Computed properties of Cd2ThS4 (Cmmm)

This crystal was built from Ca2ThTe4 (Cmmm) by replacing Te by S, then replacing Ca by Cd.

How was it computed?
The geometry is from r2SCAN (our DFT code, 500 eV cutoff) under symmetry constraints. Single-point runs followed with the hybrid HSE06 (our DFT code) and the hybrid DD-RSH-CAM+SOC (our DFT code). Values from PBEsol (our DFT code) follow a separate relaxation.

Computing times, on virtual CPUs of a shared AMD EPYC server
Method | k-points | One run
r2SCAN (our DFT code) | 4×4×6 | 35 s on 1 CPU
PBEsol (our DFT code) | 4×4×6 | 24 s on 1 CPU
r2SCAN+D3(BJ)-ATM (our DFT code) | 4×4×6 | 23 s on 1 CPU
MGGAC (VASP) | 4×4×6 | not given
HSE06 (our DFT code) | 2×2×4 | 43 s on 1 CPU
DD-RSH-CAM+SOC (our DFT code) | 2×2×4 | 2.8 min on 2 CPUs
One run is the wall time to compute the 7-atom cell from scratch, at fixed geometry with those k-points, plus any analysis of its bands, orbitals and charges, which differs between methods. One run of DD-RSH-CAM+SOC (our DFT code) leaves out the run for its permittivity.

A machine-learned potential finds that this structure, once disturbed, distorts and gains at least 53 meV per atom. The formation energy's elemental references include the S8 molecule. DD-RSH-CAM is a range-separated dielectric-dependent hybrid on PBE, with full exact exchange at short range and a share 1/ε∞ at long range. Its range is here the published mean, and isn't fitted. By the cell's electronic permittivity in r2SCAN, 1/ε∞ is 14.6%.

Where are the atoms?
The crystal is orthorhombic (Cmmm). Its primitive cell in fractional coordinates:
a, b, c = 6.703, 6.703, 4.072 Å; α, β, γ = 90°, 90°, 110.97°
Cd 0 0.5 0
Cd 0.5 0 0
S 0.252 0.252 0
S 0.748 0.748 0
S 0.7529 0.2471 0.5
S 0.2471 0.7529 0.5
Th 0.5 0.5 0.5

Th has 6 S at 2.77 to 2.79 Å; Cd has 6 S at 2.76 to 2.78 Å.

What does the calculation predict?
Property | Method and value
Band gap (eV) | r2SCAN gives 0.60, HSE06 gives 1.06, PBEsol gives 0.00, DD-RSH-CAM+SOC gives 1.45
Formation energy (eV/atom) | r2SCAN gives −1.293, PBEsol gives −1.056
Volume per atom (Å³) | r2SCAN gives 24.41, PBEsol gives 23.40
Harmonic-mean electron mass (m_e) | r2SCAN gives 0.228
Harmonic-mean hole mass (m_e) | r2SCAN gives 0.51
Highest TO phonon at Γ (cm⁻¹) | r2SCAN gives 292, PBEsol gives 283

In r2SCAN the valence edge is mainly S p; the conduction edge is mainly Cd s.

What is known of its stability?
At 0 K, r2SCAN finds a vibration that is very soft or unstable.